Relaxed structures: InGaSe3

One point defect at a time was put into InGaSe3: Se vacancy (2-fold site); Se vacancy (4-fold site); Ga-on-In antisite. The perfect cell has 30 atoms. Its lattice was held, and the atoms relaxed.

A neutral Se vacancy (2-fold site) in InGaSe3 (C2/m), 30-atom cell, relaxed in r2SCAN+D3(BJ):
29
Lattice="6.6163 -5.7706 0.0147 -6.6163 -5.7706 -0.0147 0.9011 0 -10.3996" pbc="T T T"
Se 5.54 -5.771 -9.499
Se -1.134 -7.68 -9.446
Se -1.134 -3.862 -9.446
Ga -0.353 -9.617 -8.351
Ga -0.353 -1.924 -8.351
Ga -0.307 -5.771 -8.339
Se 2.117 -5.771 -8.163
Se 2.065 -9.638 -8.094
Se 2.065 -1.904 -8.094
In 2.61 -7.684 -6.415
In 2.61 -3.857 -6.415
In -3.987 -5.771 -6.344
Se -1.373 -9.634 -6.01
Se -1.311 -5.771 -5.99
Se -1.373 -1.907 -6.01
Se 2.299 -9.638 -4.378
Se 2.166 -5.771 -4.427
Se 2.299 -1.904 -4.378
In -1.66 -7.704 -4.007
In 4.798 -5.771 -3.979
In -1.66 -3.837 -4.007
Se -1.175 -9.654 -2.296
Se -1.222 -5.771 -2.262
Se -1.175 -1.887 -2.296
Ga 1.264 -10.031 -2.055
Ga 1.264 -1.511 -2.055
Ga 1.226 -5.771 -1.965
Se 1.984 -7.871 -1.004
Se 1.984 -3.67 -1.004

A neutral Se vacancy (2-fold site) in InGaSe3 (C2/m), 30-atom cell, relaxed in rVV10:
29
Lattice="6.6882 -5.911 0.0019 -6.6882 -5.911 -0.0019 0.9311 0 -10.4035" pbc="T T T"
Se 5.568 -5.911 -9.589
Se -1.17 -7.867 -9.527
Se -1.17 -3.955 -9.527
Ga -0.343 -9.851 -8.407
Ga -0.312 -5.911 -8.391
Ga -0.343 -1.971 -8.407
Se 2.175 -5.911 -8.266
Se 2.135 -9.886 -8.207
Se 2.135 -1.936 -8.207
In 2.676 -7.876 -6.48
In 2.676 -3.946 -6.48
In -4.023 -5.911 -6.364
Se -1.336 -9.874 -5.999
Se -1.295 -5.911 -5.981
Se -1.336 -1.948 -5.999
Se 2.296 -9.855 -4.395
Se 2.172 -5.911 -4.446
Se 2.296 -1.967 -4.395
In -1.687 -7.894 -3.963
In -1.687 -3.928 -3.963
In 4.842 -5.911 -3.927
Se -1.221 -9.88 -2.192
Se -1.253 -5.911 -2.175
Se -1.221 -1.942 -2.192
Ga 1.299 -10.247 -1.968
Ga 1.299 -1.574 -1.968
Ga 1.26 -5.911 -1.917
Se 2.068 -8.029 -0.909
Se 2.068 -3.793 -0.909

A neutral Se vacancy (4-fold site) in InGaSe3 (C2/m), 30-atom cell, relaxed in r2SCAN+D3(BJ):
29
Lattice="6.6163 -5.7706 0.0147 -6.6163 -5.7706 -0.0147 0.9011 0 -10.3996" pbc="T T T"
Se -1.193 -7.709 -9.395
Se -1.193 -3.832 -9.395
Se 5.389 -5.771 -9.236
Ga -0.13 -5.771 -8.697
Ga -0.237 -9.623 -8.31
Ga -0.237 -1.918 -8.31
Se 2.123 -9.586 -8.177
Se 2.123 -1.956 -8.177
Se 2.112 -5.771 -7.992
In -2.953 -5.771 -6.846
In 2.539 -7.805 -6.326
In 2.539 -3.736 -6.326
Se -1.386 -9.494 -5.94
Se -1.386 -2.047 -5.94
Se 2.11 -9.697 -4.4
Se 2.326 -5.771 -4.412
Se 2.11 -1.844 -4.4
In 4.96 -5.771 -4.013
In -1.985 -7.868 -3.841
In -1.985 -3.673 -3.841
Se -1.096 -5.771 -2.652
Se -1.261 -9.7 -2.161
Se -1.261 -1.841 -2.161
Ga 1.193 -9.587 -2.081
Ga 1.333 -5.771 -2.15
Ga 1.193 -1.954 -2.081
Se -4.631 -5.771 -0.999
Se 1.858 -7.666 -0.881
Se 1.858 -3.875 -0.881

A neutral Se vacancy (4-fold site) in InGaSe3 (C2/m), 30-atom cell, relaxed in rVV10:
29
Lattice="6.6882 -5.911 0.0019 -6.6882 -5.911 -0.0019 0.9311 0 -10.4035" pbc="T T T"
Se -1.232 -7.889 -9.446
Se -1.232 -3.932 -9.446
Se 5.425 -5.911 -9.3
Ga -0.098 -5.911 -8.762
Ga -0.22 -9.855 -8.359
Ga -0.22 -1.967 -8.359
Se 2.192 -9.831 -8.277
Se 2.192 -1.991 -8.277
Se 2.221 -5.911 -8.118
In -2.939 -5.911 -6.815
In 2.597 -8.001 -6.392
In 2.597 -3.821 -6.392
Se -1.355 -9.718 -5.919
Se -1.355 -2.104 -5.919
Se 2.301 -5.911 -4.459
Se 2.119 -9.956 -4.424
Se 2.119 -1.866 -4.424
In 4.985 -5.911 -3.981
In -2.007 -8.048 -3.783
In -2.007 -3.774 -3.783
Se -1.149 -5.911 -2.505
Se -1.307 -9.936 -2.066
Ga 1.355 -5.911 -2.125
Se -1.307 -1.886 -2.066
Ga 1.205 -9.824 -2.046
Ga 1.205 -1.998 -2.046
Se -4.657 -5.911 -0.917
Se 1.926 -7.853 -0.836
Se 1.926 -3.969 -0.836

A neutral Ga-on-In antisite in InGaSe3 (C2/m), 30-atom cell, relaxed in r2SCAN+D3(BJ):
30
Lattice="6.6163 -5.7706 0.0147 -6.6163 -5.7706 -0.0147 0.9011 0 -10.3996" pbc="T T T"
Se -1.049 -7.722 -9.458
Se -1.049 -3.82 -9.458
Se 5.491 -5.771 -9.399
Ga -0.284 -9.638 -8.32
Ga -0.358 -5.771 -8.334
Ga -0.284 -1.904 -8.32
Se 2.063 -5.771 -8.078
Se 2.139 -9.736 -8.023
Se 2.139 -1.805 -8.023
In 2.63 -7.719 -6.386
Ga -3.981 -5.771 -6.401
In 2.63 -3.822 -6.386
Se -1.522 -5.771 -6.054
Se -1.341 -9.612 -5.985
Se -1.341 -1.93 -5.985
Se 2.227 -9.682 -4.448
Se 2.255 -5.771 -4.406
Se 2.227 -1.86 -4.448
In -1.756 -7.696 -4.014
In 4.899 -5.771 -3.983
In -1.756 -3.845 -4.014
Se -1.202 -9.613 -2.283
Se -1.18 -5.771 -2.32
Se -1.202 -1.928 -2.283
Ga 1.223 -9.624 -2.091
Ga 1.241 -5.771 -2.068
Ga 1.223 -1.917 -2.091
Se 2.023 -7.706 -0.977
Se -4.611 -5.771 -0.981
Se 2.023 -3.835 -0.977

A neutral Ga-on-In antisite in InGaSe3 (C2/m), 30-atom cell, relaxed in rVV10:
30
Lattice="6.6882 -5.911 0.0019 -6.6882 -5.911 -0.0019 0.9311 0 -10.4035" pbc="T T T"
Se -1.092 -7.905 -9.524
Se 5.534 -5.911 -9.484
Se -1.092 -3.917 -9.524
Ga -0.277 -9.869 -8.37
Ga -0.334 -5.911 -8.386
Ga -0.277 -1.953 -8.37
Se 2.145 -5.911 -8.176
Se 2.211 -9.954 -8.139
Se 2.211 -1.868 -8.139
Ga -3.975 -5.911 -6.494
In 2.687 -7.907 -6.428
In 2.687 -3.915 -6.428
Se -1.31 -9.846 -5.966
Se -1.483 -5.911 -6.041
Se -1.31 -1.976 -5.966
Se 2.225 -9.919 -4.47
Se 2.225 -1.903 -4.47
Se 2.25 -5.911 -4.414
In -1.79 -7.882 -3.961
In -1.79 -3.94 -3.961
In 4.939 -5.911 -3.939
Se -1.241 -9.845 -2.184
Se -1.227 -5.911 -2.216
Se -1.241 -1.977 -2.184
Ga 1.244 -9.854 -2.048
Ga 1.252 -5.911 -2.01
Ga 1.244 -1.968 -2.048
Se 2.086 -7.894 -0.902
Se -4.621 -5.911 -0.908
Se 2.086 -3.928 -0.902
